Crystal record: TaW3Si8 (Cmmm)

TaW3Si8 was built from NbW3Si8 (Cmmm; itself made from WSi2 by substitution) by replacing Nb by Ta.

PBEsol: plane-wave DFT (VASP), gave the structure
PET-OMAD-S: machine-learned potential, relaxed for itself

Computing times, on virtual CPUs of a shared server
Method | k-points | One run
PBEsol (VASP) | 8×8×3 | 2.8 min on 1 CPU
TPSS (VASP) | 8×8×3 | 3.9 min on 2 CPUs
PET-OMAD-S | n/a | under 1 s on 1 CPU
One run is the wall time to compute the 12-atom cell from scratch, at fixed geometry with those k-points, plus any analysis of its bands, orbitals and charges, which differs between methods.

The density of states is a broadened average over interpolated bands, and can be 20% or more from the value at the Fermi level itself. A review of the runs doubts the density of states from PBEsol (VASP) and TPSS (VASP), as the k-mesh, or the interpolation on it, may be too coarse.

data_TaW3Si8
_symmetry_space_group_name_H-M 'Cmmm'
_symmetry_Int_Tables_number 65
_cell_length_a 4.553
_cell_length_b 7.895
_cell_length_c 9.092
_cell_angle_alpha 90
_cell_angle_beta 90
_cell_angle_gamma 90
loop_
_atom_site_label
_atom_site_fract_x
_atom_site_fract_y
_atom_site_fract_z
Si1 0 0.3337 0
Si2 0 0.1663 0.249
Si3 0 0.3333 0.5
Ta1 0 0 0.5
W1 0 0 0
W2 0 0.5 0.2474

At 0 K, PET-OMAD-S finds no imaginary vibration in a supercell of 48 atoms.

Property | PBEsol | PET-OMAD-S
Formation energy (eV/atom) | −0.458 | −0.451
Volume per atom (Å³) | 13.62 | 13.62
Bulk modulus (GPa) | n/a | 205
Density of states within 0.4 eV of E_F (states/eV per atom) | 0.23 | n/a

It has no band gap in PBEsol, and the states at the Fermi level are mainly W d and Ta d.